Relaxed structures: HfMo2O8

A uniaxial stress strained HfMo2O8 along [100]. Positive strain is tensile. The atoms and the rest of the lattice relaxed, so that the only stress is the imposed one.

HfMo2O8 (C2/c), relaxed in r2SCAN+SOC:
{"group": "C2/c", "cell": {"a": 11.452, "b": 7.877, "c": 7.443, "beta": 122.28}, "sites": [["Hf", "4e", 0, 0.0191, 0.75], ["Mo", "8f", 0.2179, 0.2781, 0.2577], ["O", "8f", 0.093, 0.1127, 0.0799], ["O", "8f", 0.1334, 0.4631, 0.164], ["O", "8f", 0.1451, 0.2032, 0.7873], ["O", "8f", 0.1533, 0.1644, 0.438]]}

HfMo2O8 (C2/c), -3% uniaxial strain along [100], relaxed in HSE06:
{"group": "C2/c", "cell": {"a": 10.991, "b": 8.236, "c": 7.453, "beta": 121.68}, "sites": [["Hf", "4e", 0, 0.019, 0.75], ["Mo", "8f", 0.2115, 0.2756, 0.2584], ["O", "8f", 0.0962, 0.1097, 0.0838], ["O", "8f", 0.1151, 0.4439, 0.1678], ["O", "8f", 0.1464, 0.1992, 0.7841], ["O", "8f", 0.1586, 0.1556, 0.4414]]}

HfMo2O8 (C2/c), -3% uniaxial strain along [100], relaxed in PBEsol:
{"group": "C2/c", "cell": {"a": 11.111, "b": 8.046, "c": 7.419, "beta": 121.52}, "sites": [["Hf", "4e", 0, 0.0191, 0.75], ["Mo", "8f", 0.2144, 0.277, 0.258], ["O", "8f", 0.0937, 0.1107, 0.0817], ["O", "8f", 0.1244, 0.4562, 0.1656], ["O", "8f", 0.1438, 0.2031, 0.786], ["O", "8f", 0.1561, 0.1588, 0.4408]]}

HfMo2O8 (C2/c), -3% uniaxial strain along [100], relaxed in r2SCAN:
{"group": "C2/c", "cell": {"a": 11.108, "b": 8.083, "c": 7.443, "beta": 121.57}, "sites": [["Hf", "4e", 0, 0.0193, 0.75], ["Mo", "8f", 0.2142, 0.2769, 0.2579], ["O", "8f", 0.0947, 0.1102, 0.0825], ["O", "8f", 0.1234, 0.4541, 0.1657], ["O", "8f", 0.1441, 0.2033, 0.7858], ["O", "8f", 0.1559, 0.1587, 0.4404]]}

HfMo2O8 (C2/c), -1.5% uniaxial strain along [100], relaxed in HSE06:
{"group": "C2/c", "cell": {"a": 11.16, "b": 8.116, "c": 7.451, "beta": 121.92}, "sites": [["Hf", "4e", 0, 0.0193, 0.75], ["Mo", "8f", 0.2129, 0.2771, 0.2583], ["O", "8f", 0.0949, 0.1117, 0.0819], ["O", "8f", 0.1208, 0.4503, 0.1684], ["O", "8f", 0.1472, 0.1993, 0.7848], ["O", "8f", 0.157, 0.1582, 0.44]]}

HfMo2O8 (C2/c), -1.5% uniaxial strain along [100], relaxed in PBEsol:
{"group": "C2/c", "cell": {"a": 11.283, "b": 7.934, "c": 7.414, "beta": 121.78}, "sites": [["Hf", "4e", 0, 0.0189, 0.75], ["Mo", "8f", 0.2168, 0.2772, 0.258], ["O", "8f", 0.0927, 0.1118, 0.0807], ["O", "8f", 0.1306, 0.4608, 0.1645], ["O", "8f", 0.1437, 0.2043, 0.7866], ["O", "8f", 0.1548, 0.1617, 0.4397]]}

HfMo2O8 (C2/c), -1.5% uniaxial strain along [100], relaxed in r2SCAN:
{"group": "C2/c", "cell": {"a": 11.28, "b": 7.977, "c": 7.442, "beta": 121.9}, "sites": [["Hf", "4e", 0, 0.0192, 0.75], ["Mo", "8f", 0.216, 0.2776, 0.2578], ["O", "8f", 0.0938, 0.1115, 0.0812], ["O", "8f", 0.1287, 0.4589, 0.1648], ["O", "8f", 0.1446, 0.2035, 0.7866], ["O", "8f", 0.1545, 0.1616, 0.4392]]}

HfMo2O8 (C2/c), +1.5% uniaxial strain along [100], relaxed in HSE06:
{"group": "C2/c", "cell": {"a": 11.5, "b": 7.93, "c": 7.458, "beta": 122.71}, "sites": [["Hf", "4e", 0, 0.0194, 0.75], ["Mo", "8f", 0.2157, 0.2793, 0.258], ["O", "8f", 0.0932, 0.1149, 0.0782], ["O", "8f", 0.1294, 0.4598, 0.1682], ["O", "8f", 0.1492, 0.1978, 0.7861], ["O", "8f", 0.1545, 0.1633, 0.4373]]}

HfMo2O8 (C2/c), +1.5% uniaxial strain along [100], relaxed in PBEsol:
{"group": "C2/c", "cell": {"a": 11.627, "b": 7.734, "c": 7.415, "beta": 122.42}, "sites": [["Hf", "4e", 0, 0.0184, 0.75], ["Mo", "8f", 0.2211, 0.2769, 0.2581], ["O", "8f", 0.0913, 0.1141, 0.0785], ["O", "8f", 0.1411, 0.4686, 0.1633], ["O", "8f", 0.144, 0.2049, 0.7876], ["O", "8f", 0.1528, 0.1672, 0.4375]]}

HfMo2O8 (C2/c), +1.5% uniaxial strain along [100], relaxed in r2SCAN:
{"group": "C2/c", "cell": {"a": 11.624, "b": 7.794, "c": 7.449, "beta": 122.69}, "sites": [["Hf", "4e", 0, 0.0189, 0.75], ["Mo", "8f", 0.2197, 0.2782, 0.2577], ["O", "8f", 0.0924, 0.1139, 0.0786], ["O", "8f", 0.1377, 0.4665, 0.1633], ["O", "8f", 0.1457, 0.203, 0.7879], ["O", "8f", 0.1524, 0.1669, 0.4371]]}

HfMo2O8 (C2/c), +3% uniaxial strain along [100], relaxed in HSE06:
{"group": "C2/c", "cell": {"a": 11.67, "b": 7.849, "c": 7.468, "beta": 123.16}, "sites": [["Hf", "4e", 0, 0.0194, 0.75], ["Mo", "8f", 0.2172, 0.28, 0.258], ["O", "8f", 0.0926, 0.1166, 0.0762], ["O", "8f", 0.1333, 0.4635, 0.1681], ["O", "8f", 0.1501, 0.1968, 0.7866], ["O", "8f", 0.1535, 0.1657, 0.436]]}

HfMo2O8 (C2/c), +3% uniaxial strain along [100], relaxed in PBEsol:
{"group": "C2/c", "cell": {"a": 11.799, "b": 7.637, "c": 7.417, "beta": 122.74}, "sites": [["Hf", "4e", 0, 0.0181, 0.75], ["Mo", "8f", 0.2235, 0.276, 0.2584], ["O", "8f", 0.0906, 0.1154, 0.0774], ["O", "8f", 0.1439, 0.2053, 0.7879], ["O", "8f", 0.1466, 0.4719, 0.1633], ["O", "8f", 0.152, 0.1699, 0.4366]]}

HfMo2O8 (C2/c), +3% uniaxial strain along [100], relaxed in r2SCAN:
{"group": "C2/c", "cell": {"a": 11.795, "b": 7.715, "c": 7.454, "beta": 123.1}, "sites": [["Hf", "4e", 0, 0.0184, 0.75], ["Mo", "8f", 0.2216, 0.2782, 0.2577], ["O", "8f", 0.0918, 0.115, 0.0774], ["O", "8f", 0.1418, 0.4696, 0.1628], ["O", "8f", 0.1461, 0.2025, 0.7884], ["O", "8f", 0.1517, 0.1694, 0.4361]]}

HfMo2O8 (C2/c), +3% uniaxial strain along [100], relaxed in r2SCAN+SOC:
{"group": "C2/c", "cell": {"a": 11.793, "b": 7.712, "c": 7.454, "beta": 123.12}, "sites": [["Hf", "4e", 0, 0.0186, 0.75], ["Mo", "8f", 0.2216, 0.2782, 0.2577], ["O", "8f", 0.0919, 0.1151, 0.0773], ["O", "8f", 0.1418, 0.4697, 0.1628], ["O", "8f", 0.146, 0.2024, 0.7883], ["O", "8f", 0.1517, 0.1693, 0.436]]}

HfMo2O8 (C2/c), +3% uniaxial strain along [100], relaxed in HISS:
{"group": "C2/c", "cell": {"a": 11.684, "b": 7.763, "c": 7.432, "beta": 123.16}, "sites": [["Hf", "4e", 0, 0.0194, 0.75], ["Mo", "8f", 0.2186, 0.2796, 0.2581], ["O", "8f", 0.0929, 0.1165, 0.0765], ["O", "8f", 0.1369, 0.4647, 0.1677], ["O", "8f", 0.1496, 0.1987, 0.7866], ["O", "8f", 0.1531, 0.1673, 0.4358]]}

HfMo2O8 (C2/c), +3% uniaxial strain along [100], other dimensions held, relaxed in HSE06:
{"group": "C2/c", "cell": {"a": 11.671, "b": 8.014, "c": 7.516, "beta": 123.03}, "sites": [["Hf", "4e", 0, 0.0193, 0.75], ["Mo", "8f", 0.2156, 0.2788, 0.2585], ["O", "8f", 0.0939, 0.1162, 0.0762], ["O", "8f", 0.1291, 0.4567, 0.1707], ["O", "8f", 0.1508, 0.1934, 0.7839], ["O", "8f", 0.1549, 0.1628, 0.4359]]}

HfMo2O8 (C2/c), +3% uniaxial strain along [100], other dimensions held, relaxed in PBEsol:
{"group": "C2/c", "cell": {"a": 11.8, "b": 7.83, "c": 7.477, "beta": 122.87}, "sites": [["Hf", "4e", 0, 0.0183, 0.75], ["Mo", "8f", 0.2204, 0.2773, 0.2586], ["O", "8f", 0.0919, 0.1155, 0.0765], ["O", "8f", 0.1398, 0.4659, 0.1671], ["O", "8f", 0.1463, 0.1989, 0.7852], ["O", "8f", 0.1533, 0.1664, 0.4361]]}

HfMo2O8 (C2/c), +3% uniaxial strain along [100], other dimensions held, relaxed in r2SCAN:
{"group": "C2/c", "cell": {"a": 11.796, "b": 7.881, "c": 7.507, "beta": 123.03}, "sites": [["Hf", "4e", 0, 0.0187, 0.75], ["Mo", "8f", 0.2193, 0.2783, 0.2582], ["O", "8f", 0.0928, 0.1155, 0.0766], ["O", "8f", 0.1371, 0.4641, 0.1668], ["O", "8f", 0.1476, 0.1978, 0.7857], ["O", "8f", 0.1531, 0.166, 0.4358]]}
